Relaxed structures: Nb3V2W3

In Nb3V2W3, every V atom was replaced by Zr or Ta. Each began in the structure of Nb3V2W3, and the atoms and the lattice relaxed within its symmetry.

Nb3V2W3 (Immm), relaxed in PBEsol (our DFT code):
{"group": "Immm", "cell": {"a": 3.167, "b": 4.514, "c": 17.545}, "sites": [["Nb", "2a", 0, 0, 0], ["Nb", "4j", 0, 0.5, 0.1292], ["V", "4i", 0, 0, 0.2476], ["W", "2c", 0, 0, 0.5], ["W", "4j", 0, 0.5, 0.368]]}

Nb3V2W3 (Immm), relaxed in SOGGA (VASP):
{"group": "Immm", "cell": {"a": 3.161, "b": 4.503, "c": 17.519}, "sites": [["Nb", "2a", 0, 0, 0], ["Nb", "4j", 0, 0.5, 0.1292], ["V", "4i", 0, 0, 0.2477], ["W", "2c", 0, 0, 0.5], ["W", "4j", 0, 0.5, 0.3682]]}

Nb3V2W3 (Immm), relaxed in r2SCAN+SOC (our DFT code):
{"group": "Immm", "cell": {"a": 3.191, "b": 4.552, "c": 17.642}, "sites": [["Nb", "2a", 0, 0, 0], ["Nb", "4j", 0, 0.5, 0.1291], ["V", "4i", 0, 0, 0.2472], ["W", "2c", 0, 0, 0.5], ["W", "4j", 0, 0.5, 0.3677]]}

Nb3V2W3 (Immm), relaxed in HSE06 (our DFT code):
{"group": "Immm", "cell": {"a": 3.182, "b": 4.55, "c": 17.538}, "sites": [["Nb", "2a", 0, 0, 0], ["Nb", "4j", 0, 0.5, 0.1295], ["V", "4i", 0, 0, 0.2469], ["W", "2c", 0, 0, 0.5], ["W", "4j", 0, 0.5, 0.3666]]}

Nb3V2W3 (Immm), relaxed in HISS (our DFT code):
{"group": "Immm", "cell": {"a": 3.185, "b": 4.559, "c": 17.462}, "sites": [["Nb", "2a", 0, 0, 0], ["Nb", "4j", 0, 0.5, 0.1298], ["V", "4i", 0, 0, 0.2469], ["W", "2c", 0, 0, 0.5], ["W", "4j", 0, 0.5, 0.3659]]}

Nb3Zr2W3 (Immm), relaxed in PBEsol (our DFT code):
{"group": "Immm", "cell": {"a": 3.249, "b": 4.691, "c": 18.474}, "sites": [["Nb", "2a", 0, 0, 0], ["Nb", "4j", 0, 0.5, 0.1179], ["W", "2c", 0, 0, 0.5], ["W", "4j", 0, 0.5, 0.3816], ["Zr", "4i", 0, 0, 0.2442]]}

Nb3Zr2W3 (Immm), relaxed in HSE06 (our DFT code):
{"group": "Immm", "cell": {"a": 3.287, "b": 4.741, "c": 18.527}, "sites": [["Nb", "2a", 0, 0, 0], ["Nb", "4j", 0, 0.5, 0.117], ["W", "2c", 0, 0, 0.5], ["W", "4j", 0, 0.5, 0.3837], ["Zr", "4i", 0, 0, 0.2392]]}

Nb3Zr2W3 (Immm), relaxed in HISS (our DFT code):
{"group": "Immm", "cell": {"a": 3.312, "b": 4.728, "c": 18.54}, "sites": [["Nb", "2a", 0, 0, 0], ["Nb", "4j", 0, 0.5, 0.1172], ["W", "2c", 0, 0, 0.5], ["W", "4j", 0, 0.5, 0.3851], ["Zr", "4i", 0, 0, 0.2363]]}

Nb3Ta2W3 (Immm), relaxed in PBEsol (our DFT code):
{"group": "Immm", "cell": {"a": 3.221, "b": 4.598, "c": 18.105}, "sites": [["Nb", "2a", 0, 0, 0], ["Nb", "4j", 0, 0.5, 0.1227], ["Ta", "4i", 0, 0, 0.2474], ["W", "2c", 0, 0, 0.5], ["W", "4j", 0, 0.5, 0.3752]]}

Nb3Ta2W3 (Immm), relaxed in SOGGA (VASP):
{"group": "Immm", "cell": {"a": 3.214, "b": 4.587, "c": 18.083}, "sites": [["Nb", "2a", 0, 0, 0], ["Nb", "4j", 0, 0.5, 0.1227], ["Ta", "4i", 0, 0, 0.2475], ["W", "2c", 0, 0, 0.5], ["W", "4j", 0, 0.5, 0.3753]]}

Nb3Ta2W3 (Immm), relaxed in r2SCAN+SOC (our DFT code):
{"group": "Immm", "cell": {"a": 3.245, "b": 4.641, "c": 18.191}, "sites": [["Nb", "2a", 0, 0, 0], ["Nb", "4j", 0, 0.5, 0.1226], ["Ta", "4i", 0, 0, 0.2469], ["W", "2c", 0, 0, 0.5], ["W", "4j", 0, 0.5, 0.375]]}

Nb3Ta2W3 (Immm), relaxed in HSE06 (our DFT code):
{"group": "Immm", "cell": {"a": 3.243, "b": 4.657, "c": 18.051}, "sites": [["Nb", "2a", 0, 0, 0], ["Nb", "4j", 0, 0.5, 0.1221], ["Ta", "4i", 0, 0, 0.246], ["W", "2c", 0, 0, 0.5], ["W", "4j", 0, 0.5, 0.3752]]}

Nb3Ta2W3 (Immm), relaxed in HISS (our DFT code):
{"group": "Immm", "cell": {"a": 3.244, "b": 4.672, "c": 17.968}, "sites": [["Nb", "2a", 0, 0, 0], ["Nb", "4j", 0, 0.5, 0.1217], ["Ta", "4i", 0, 0, 0.2455], ["W", "2c", 0, 0, 0.5], ["W", "4j", 0, 0.5, 0.3754]]}

Nb3Zr2W3 (Immm), held on the lattice of Nb3V2W3, relaxed in r2SCAN (our DFT code):
{"group": "Immm", "cell": {"a": 3.191, "b": 4.553, "c": 17.634}, "sites": [["Nb", "2a", 0, 0, 0], ["Nb", "4j", 0, 0.5, 0.1199], ["W", "2c", 0, 0, 0.5], ["W", "4j", 0, 0.5, 0.3795], ["Zr", "4i", 0, 0, 0.247]]}

Nb3Zr2W3 (Immm), held on the lattice of Nb3V2W3, relaxed in PBEsol (our DFT code):
{"group": "Immm", "cell": {"a": 3.167, "b": 4.514, "c": 17.545}, "sites": [["Nb", "2a", 0, 0, 0], ["Nb", "4j", 0, 0.5, 0.1204], ["W", "2c", 0, 0, 0.5], ["W", "4j", 0, 0.5, 0.379], ["Zr", "4i", 0, 0, 0.248]]}

Nb3Zr2W3 (Immm), held on the lattice of Nb3V2W3, relaxed in HSE06 (our DFT code):
{"group": "Immm", "cell": {"a": 3.182, "b": 4.551, "c": 17.534}, "sites": [["Nb", "2a", 0, 0, 0], ["Nb", "4j", 0, 0.5, 0.1197], ["W", "2c", 0, 0, 0.5], ["W", "4j", 0, 0.5, 0.3798], ["Zr", "4i", 0, 0, 0.2461]]}

Nb3Zr2W3 (Immm), held on the lattice of Nb3V2W3, relaxed in HISS (our DFT code):
{"group": "Immm", "cell": {"a": 3.185, "b": 4.56, "c": 17.467}, "sites": [["Nb", "2a", 0, 0, 0], ["Nb", "4j", 0, 0.5, 0.1193], ["W", "2c", 0, 0, 0.5], ["W", "4j", 0, 0.5, 0.3805], ["Zr", "4i", 0, 0, 0.245]]}
